Crystal record: ScZrAl (P4/nmm)

The starting structure is a calculated one from the Alexandria database (agm005624395).

r2SCAN: meta-GGA DFT (our DFT code), gave the structure
HSE06: hybrid DFT (our DFT code), relaxed for itself

Computing times, on virtual CPUs of a shared AMD EPYC server
Method | k-points | One run
r2SCAN (our DFT code) | 11×11×3 | 37 s on 1 CPU
mBEEF (VASP) | 11×11×3 | not given
r2SCAN+D3(BJ)-ATM (our DFT code) | 11×11×3 | 31 s on 1 CPU
HSE06 (our DFT code) | 9×9×3 | 74 s on 2 CPUs
HISS (our DFT code) | 9×9×3 | 67 s on 2 CPUs
One run is the wall time to compute the 6-atom cell from scratch, at fixed geometry with those k-points, plus any analysis of its bands, orbitals and charges, which differs between methods.

The plasma energy is the unscreened one, from the bands' slopes on the Fermi surface, which was sampled on a fine grid of its own, and not on the k-mesh. It is not the plasmon's energy, which is shifted by transitions between bands. Among metals that have been measured, Drude fits to optical data mostly come within 10% of such values for simple and noble metals. They are up to about 40% lower for transition metals and their compounds, and lower still for strongly correlated ones. The mean over directions is a root mean square, and can be far from the value in any one direction: here the values in the basal plane and along c differ by a factor of up to 1.9. The resistivity is only the part that phonons cause in a perfect, ordered crystal, by the Boltzmann equation with harmonic phonons and no thermal expansion. In tests, half of 74 compounds measured 1.1 to 2 times r2SCAN's value, or 1.2 to 2.1 times PBEsol's, in part from their defects. A quarter measured more, carbides often several times as much, and a few about a third less than was computed. The mean over directions is the inverse of the mean conductivity, and is near a polycrystal's value. HSE06 tends to make a metal's bands too wide and its moments too large, so a GGA is often nearer to measurement.

Tetragonal, P4/nmm (No. 129, origin choice 1), with a = 3.124 Å, c = 12.902 Å
Al 2c (0, 1/2, 0.2519)
Sc 2c (1/2, 0, 0.0978)
Zr 2c (1/2, 0, 0.4086)

Property | Method and value
Formation energy (eV/atom) | r2SCAN gives −0.334, HSE06 gives −0.338
Volume per atom (Å³) | r2SCAN gives 20.98, HSE06 gives 21.01
Resistivity from phonons at 300 K (mean over directions), in μΩ cm | r2SCAN gives 44.3
Drude plasma energy (mean over directions), in eV | r2SCAN gives 3.13

It has no band gap in r2SCAN, and the states at the Fermi level are mainly Sc d and Zr d. It has none in HSE06 or HISS either.

At 0 K, r2SCAN finds no imaginary vibration in a supercell of 192 atoms.